Relaxed structures: FeRh2In

Hydrostatic pressure was applied to FeRh2In. The atoms and the lattice relaxed at each pressure.

FeRh2In (P4/mmm), at 3 GPa, spin-polarized, relaxed in r2SCAN:
{"group": "P4/mmm", "cell": {"a": 3.073, "c": 6.232}, "sites": [["Fe", "1c", 0.5, 0.5, 0], ["In", "1d", 0.5, 0.5, 0.5], ["Rh", "2g", 0, 0, 0.2282]]}

FeRh2In (P4/mmm), at 3 GPa, spin-polarized, relaxed in PBEsol:
{"group": "P4/mmm", "cell": {"a": 3.075, "c": 6.095}, "sites": [["Fe", "1c", 0.5, 0.5, 0], ["In", "1d", 0.5, 0.5, 0.5], ["Rh", "2g", 0, 0, 0.2289]]}

FeRh2In (P4/mmm), at 3 GPa, spin-polarized, relaxed in HSE06:
{"group": "P4/mmm", "cell": {"a": 3.066, "c": 6.288}, "sites": [["Fe", "1c", 0.5, 0.5, 0], ["In", "1d", 0.5, 0.5, 0.5], ["Rh", "2g", 0, 0, 0.2277]]}

FeRh2In (P4/mmm), at 6 GPa, spin-polarized, relaxed in r2SCAN:
{"group": "P4/mmm", "cell": {"a": 3.06, "c": 6.195}, "sites": [["Fe", "1c", 0.5, 0.5, 0], ["In", "1d", 0.5, 0.5, 0.5], ["Rh", "2g", 0, 0, 0.2286]]}

FeRh2In (P4/mmm), at 6 GPa, spin-polarized, relaxed in PBEsol:
{"group": "P4/mmm", "cell": {"a": 3.06, "c": 6.068}, "sites": [["Fe", "1c", 0.5, 0.5, 0], ["In", "1d", 0.5, 0.5, 0.5], ["Rh", "2g", 0, 0, 0.2291]]}

FeRh2In (P4/mmm), at 6 GPa, spin-polarized, relaxed in HSE06:
{"group": "P4/mmm", "cell": {"a": 3.052, "c": 6.256}, "sites": [["Fe", "1c", 0.5, 0.5, 0], ["In", "1d", 0.5, 0.5, 0.5], ["Rh", "2g", 0, 0, 0.2279]]}

FeRh2In (P4/mmm), at 9 GPa, spin-polarized, relaxed in r2SCAN:
{"group": "P4/mmm", "cell": {"a": 3.049, "c": 6.159}, "sites": [["Fe", "1c", 0.5, 0.5, 0], ["In", "1d", 0.5, 0.5, 0.5], ["Rh", "2g", 0, 0, 0.2289]]}

FeRh2In (P4/mmm), at 9 GPa, spin-polarized, relaxed in PBEsol:
{"group": "P4/mmm", "cell": {"a": 3.047, "c": 6.043}, "sites": [["Fe", "1c", 0.5, 0.5, 0], ["In", "1d", 0.5, 0.5, 0.5], ["Rh", "2g", 0, 0, 0.2293]]}

FeRh2In (P4/mmm), at 9 GPa, spin-polarized, relaxed in HSE06:
{"group": "P4/mmm", "cell": {"a": 3.039, "c": 6.226}, "sites": [["Fe", "1c", 0.5, 0.5, 0], ["In", "1d", 0.5, 0.5, 0.5], ["Rh", "2g", 0, 0, 0.2282]]}

FeRh2In (P4/mmm), at 12 GPa, spin-polarized, relaxed in r2SCAN:
{"group": "P4/mmm", "cell": {"a": 3.039, "c": 6.117}, "sites": [["Fe", "1c", 0.5, 0.5, 0], ["In", "1d", 0.5, 0.5, 0.5], ["Rh", "2g", 0, 0, 0.2294]]}

FeRh2In (P4/mmm), at 12 GPa, spin-polarized, relaxed in PBEsol:
{"group": "P4/mmm", "cell": {"a": 3.034, "c": 6.02}, "sites": [["Fe", "1c", 0.5, 0.5, 0], ["In", "1d", 0.5, 0.5, 0.5], ["Rh", "2g", 0, 0, 0.2295]]}

FeRh2In (P4/mmm), at 12 GPa, spin-polarized, relaxed in HSE06:
{"group": "P4/mmm", "cell": {"a": 3.026, "c": 6.199}, "sites": [["Fe", "1c", 0.5, 0.5, 0], ["In", "1d", 0.5, 0.5, 0.5], ["Rh", "2g", 0, 0, 0.2284]]}
